Relaxed structures: CaMg2Au2

In CaMg2Au2, one Mg atom in 10 was replaced by Li, Cd or In. All runs used one cell of 25 atoms, in which the atoms and the lattice relaxed.

CaMg2Au2 (I4/mmm), relaxed in HSE12s:
{"group": "I4/mmm", "cell": {"a": 4.277, "c": 12.452}, "sites": [["Au", "4e", 0, 0, 0.389], ["Ca", "2a", 0, 0, 0], ["Mg", "4d", 0, 0.5, 0.25]]}

Li substituting for Mg in CaMg2Au2 (I4/mmm), 1 in 10, relaxed in r2SCAN:
{"group": "I-4", "cell": {"a": 9.425, "c": 12.406}, "sites": [["Au", "4f", 0, 0.5, 0.139], ["Au", "8g", 0.0988, 0.2012, 0.8587], ["Au", "8g", 0.1022, 0.2005, 0.6377], ["Ca", "2d", 0, 0.5, 0.75], ["Ca", "8g", 0.0995, 0.1998, 0.2504], ["Li", "2a", 0, 0, 0], ["Mg", "2b", 0, 0, 0.5], ["Mg", "8g", 0.0979, 0.6978, 0.5009], ["Mg", "8g", 0.0987, 0.7081, 0.0009]]}

Li substituting for Mg in CaMg2Au2 (I4/mmm), 1 in 10, relaxed in PBEsol:
{"group": "I-4", "cell": {"a": 9.345, "c": 12.415}, "sites": [["Au", "4f", 0, 0.5, 0.1402], ["Au", "8g", 0.0981, 0.2006, 0.8574], ["Au", "8g", 0.1031, 0.2004, 0.6387], ["Ca", "2d", 0, 0.5, 0.75], ["Ca", "8g", 0.0995, 0.1998, 0.2506], ["Li", "2a", 0, 0, 0], ["Mg", "2b", 0, 0, 0.5], ["Mg", "8g", 0.0975, 0.6973, 0.5015], ["Mg", "8g", 0.0987, 0.709, 0.0012]]}

Li substituting for Mg in CaMg2Au2 (I4/mmm), 1 in 10, relaxed in HSE06:
{"group": "I-4", "cell": {"a": 9.48, "c": 12.501}, "sites": [["Au", "4f", 0, 0.5, 0.1394], ["Au", "8g", 0.099, 0.2011, 0.8584], ["Au", "8g", 0.1022, 0.2003, 0.6381], ["Ca", "2d", 0, 0.5, 0.75], ["Ca", "8g", 0.0995, 0.1998, 0.2504], ["Li", "2a", 0, 0, 0], ["Mg", "2b", 0, 0, 0.5], ["Mg", "8g", 0.0978, 0.6978, 0.5009], ["Mg", "8g", 0.0987, 0.7082, 0.0008]]}

Cd substituting for Mg in CaMg2Au2 (I4/mmm), 1 in 10, relaxed in r2SCAN:
{"group": "I-4", "cell": {"a": 9.467, "c": 12.431}, "sites": [["Au", "4f", 0, 0.5, 0.1394], ["Au", "8g", 0.1028, 0.208, 0.857], ["Au", "8g", 0.1038, 0.2, 0.6371], ["Ca", "2d", 0, 0.5, 0.75], ["Ca", "8g", 0.0995, 0.1985, 0.25], ["Cd", "2a", 0, 0, 0], ["Mg", "2b", 0, 0, 0.5], ["Mg", "8g", 0.0964, 0.6989, 0.5007], ["Mg", "8g", 0.0991, 0.7048, 0.0014]]}

Cd substituting for Mg in CaMg2Au2 (I4/mmm), 1 in 10, relaxed in PBEsol:
{"group": "I-4", "cell": {"a": 9.388, "c": 12.43}, "sites": [["Au", "4f", 0, 0.5, 0.1406], ["Au", "8g", 0.1021, 0.2073, 0.8559], ["Au", "8g", 0.1041, 0.2003, 0.6382], ["Ca", "2d", 0, 0.5, 0.75], ["Ca", "8g", 0.0993, 0.1982, 0.2496], ["Cd", "2a", 0, 0, 0], ["Mg", "2b", 0, 0, 0.5], ["Mg", "8g", 0.0963, 0.6987, 0.5009], ["Mg", "8g", 0.0991, 0.7054, 0.0016]]}

Cd substituting for Mg in CaMg2Au2 (I4/mmm), 1 in 10, relaxed in HSE06:
{"group": "I-4", "cell": {"a": 9.528, "c": 12.518}, "sites": [["Au", "4f", 0, 0.5, 0.1396], ["Au", "8g", 0.1028, 0.2078, 0.8568], ["Au", "8g", 0.1035, 0.2002, 0.6374], ["Ca", "2d", 0, 0.5, 0.75], ["Ca", "8g", 0.0993, 0.1983, 0.2497], ["Cd", "2a", 0, 0, 0], ["Mg", "2b", 0, 0, 0.5], ["Mg", "8g", 0.0966, 0.6991, 0.5006], ["Mg", "8g", 0.0991, 0.7046, 0.0014]]}

In substituting for Mg in CaMg2Au2 (I4/mmm), 1 in 10, relaxed in r2SCAN:
{"group": "I-4", "cell": {"a": 9.503, "c": 12.378}, "sites": [["Au", "4f", 0, 0.5, 0.1393], ["Au", "8g", 0.1031, 0.2066, 0.8586], ["Au", "8g", 0.1035, 0.1998, 0.6377], ["Ca", "2d", 0, 0.5, 0.75], ["Ca", "8g", 0.1002, 0.1985, 0.2498], ["In", "2a", 0, 0, 0], ["Mg", "2b", 0, 0, 0.5], ["Mg", "8g", 0.097, 0.7, 0.5008], ["Mg", "8g", 0.0994, 0.7014, 0.0012]]}

In substituting for Mg in CaMg2Au2 (I4/mmm), 1 in 10, relaxed in PBEsol:
{"group": "I-4", "cell": {"a": 9.418, "c": 12.397}, "sites": [["Au", "4f", 0, 0.5, 0.1405], ["Au", "8g", 0.1024, 0.2055, 0.8574], ["Au", "8g", 0.103, 0.2, 0.639], ["Ca", "2d", 0, 0.5, 0.75], ["Ca", "8g", 0.1, 0.1985, 0.2497], ["In", "2a", 0, 0, 0], ["Mg", "2b", 0, 0, 0.5], ["Mg", "8g", 0.0975, 0.7, 0.5008], ["Mg", "8g", 0.0996, 0.7012, 0.0011]]}

In substituting for Mg in CaMg2Au2 (I4/mmm), 1 in 10, relaxed in HSE06:
{"group": "I-4", "cell": {"a": 9.552, "c": 12.479}, "sites": [["Au", "4f", 0, 0.5, 0.1396], ["Au", "8g", 0.1024, 0.2057, 0.8582], ["Au", "8g", 0.1033, 0.2001, 0.638], ["Ca", "2d", 0, 0.5, 0.75], ["Ca", "8g", 0.1, 0.1983, 0.2496], ["In", "2a", 0, 0, 0], ["Mg", "2b", 0, 0, 0.5], ["Mg", "8g", 0.0973, 0.6999, 0.5009], ["Mg", "8g", 0.0995, 0.7013, 0.0013]]}

In substituting for Mg in CaMg2Au2 (I4/mmm), 1 in 10, relaxed in HSE12s:
{"group": "I-4", "cell": {"a": 9.57, "c": 12.481}, "sites": [["Au", "4f", 0, 0.5, 0.1394], ["Au", "8g", 0.1023, 0.2055, 0.8584], ["Au", "8g", 0.1033, 0.2001, 0.6378], ["Ca", "2d", 0, 0.5, 0.75], ["Ca", "8g", 0.1, 0.1984, 0.2496], ["In", "2a", 0, 0, 0], ["Mg", "2b", 0, 0, 0.5], ["Mg", "8g", 0.0973, 0.6999, 0.501], ["Mg", "8g", 0.0995, 0.7014, 0.0013]]}
